Relaxed structures: Cd2OS

Biaxial strain was applied to Cd2OS in the (0001) plane. Positive strain is tensile. Indices refer to the conventional cell of the ordered crystal (P3m1). The atoms and the rest of the lattice relaxed, so that the only stress is the imposed one.

Cd2OS (P3m1), relaxed in PBEsol (GPAW):
{"group": "P3m1", "cell": {"a": 3.831, "c": 6.306}, "sites": [["Cd", "1a", 0, 0, 0.0383], ["Cd", "1b", "1/3", "2/3", 0.4706], ["O", "1a", 0, 0, 0.3829], ["S", "1b", "1/3", "2/3", 0.8688]]}

Cd2OS (P3m1), +1.2% biaxial strain in the (0001) plane, relaxed in PBEsol (GPAW):
{"group": "P3m1", "cell": {"a": 3.877, "c": 6.229}, "sites": [["Cd", "1a", 0, 0, 0.0357], ["Cd", "1b", "1/3", "2/3", 0.4677], ["O", "1a", 0, 0, 0.3852], ["S", "1b", "1/3", "2/3", 0.872]]}

Cd2OS (P3m1), +2.4% biaxial strain in the (0001) plane, relaxed in PBEsol (GPAW):
{"group": "P3m1", "cell": {"a": 3.923, "c": 6.149}, "sites": [["Cd", "1a", 0, 0, 0.033], ["Cd", "1b", "1/3", "2/3", 0.4648], ["O", "1a", 0, 0, 0.3874], ["S", "1b", "1/3", "2/3", 0.8754]]}

Cd2OS (P3m1), +3.6% biaxial strain in the (0001) plane, relaxed in PBEsol (GPAW):
{"group": "P3m1", "cell": {"a": 3.969, "c": 6.065}, "sites": [["Cd", "1a", 0, 0, 0.03], ["Cd", "1b", "1/3", "2/3", 0.4617], ["O", "1a", 0, 0, 0.3898], ["S", "1b", "1/3", "2/3", 0.8792]]}

Cd2OS (P3m1), +3.6% biaxial strain in the (0001) plane, other dimensions held, relaxed in PBEsol (GPAW):
{"group": "P3m1", "cell": {"a": 3.969, "c": 6.306}, "sites": [["Cd", "1a", 0, 0, 0.0338], ["Cd", "1b", "1/3", "2/3", 0.4684], ["O", "1a", 0, 0, 0.3827], ["S", "1b", "1/3", "2/3", 0.8756]]}
